Computed properties of MgTiPdIn (F-43m)

This crystal was built from MgScPdIn (F-43m) by replacing Sc by Ti.

How was it computed?
Our DFT code relaxed the cell in r2SCAN, with our DFT code's soft PAW datasets, plane waves to 500 eV, Gaussian smearing of 0.1 eV. A copy was also relaxed with the hybrid HSE06 (our DFT code).

Computing times, on virtual CPUs of a shared AMD EPYC server
Method | k-points | One run
r2SCAN (our DFT code) | 9×9×9 | 22 s on 1 CPU
r2SCAN (VASP) | 9×9×9 | not given
OFR2 (VASP) | 9×9×9 | not given
rSCAN (GPAW) | 9×9×9 | not given
HSE06 (our DFT code) | 7×7×7 | 40 s on 2 CPUs
PBEsol+DMFT (w2dynamics) | 16×16×16 | not given
One run is the wall time to compute the 4-atom cell from scratch, at fixed geometry with those k-points, plus any analysis of its bands, orbitals and charges, which differs between methods. DMFT's k-points and times are for primitive cells, which can have fewer atoms, and one run covers its bands and all the iterations of its loop.

The plasma energy is the unscreened one, from the bands' slopes on the Fermi surface, which was sampled on a fine grid of its own, and not on the k-mesh. It is not the plasmon's energy, which is shifted by transitions between bands. Among metals that have been measured, Drude fits to optical data mostly come within 10% of such values for simple and noble metals. They are up to about 40% lower for transition metals and their compounds, and lower still for strongly correlated ones. The product ρλ of resistivity and mean free path follows from the Fermi surface alone, which was sampled on a fine grid of its own, and not on the k-mesh. It assumes one mean free path λ for all electrons, and gives neither ρ nor λ by itself. The smaller it is, the less resistivity a thin film's or wire's surfaces add. As a guide to real films it is rough: among metals that have been measured, fits to resistivity against thickness match it for some, and are larger for most, at times tenfold. HSE06 tends to make a metal's bands too wide and its moments too large, so a GGA is often nearer to measurement.

Where are the atoms?
The crystal is cubic (F-43m). Its primitive cell in extended XYZ format, in Å:
4
Lattice="0 3.2826 3.2826 3.2826 0 3.2826 3.2826 3.2826 0" pbc="T T T"
Mg 3.283 3.283 3.283
Ti 0 0 0
Pd 4.924 4.924 4.924
In 1.641 1.641 1.641

What does the calculation predict?
Property | r2SCAN | HSE06
Formation energy (eV/atom) | −0.364 | −0.388
Volume per atom (Å³) | 17.69 | 17.69
Drude plasma energy (mean over directions), in eV | 4.05 | n/a
Resistivity times mean free path, ρλ (mean over directions), in 10⁻¹⁶ Ω m² | 14.2 | n/a

It has no band gap in r2SCAN, and the states at the Fermi level are mainly Ti d. It has none in HSE06 either. Dynamical mean-field theory (PBEsol+DMFT in w2dynamics; U = 5.1 eV and J = 0.7 eV on Pd d; U = 3.7 eV and J = 0.57 eV on Ti d) describes the paramagnet at 600 K. Such results depend on U and J. The paramagnet is a Fermi liquid. It has a mass enhancement of 1.2 and no large unscreened d moment.

What is known of its stability?
At 0 K, PBEsol in our DFT code finds an imaginary vibration in a supercell of 256 atoms, which may only come from too few k-points, though HSE06 finds no imaginary vibration at the zone centre.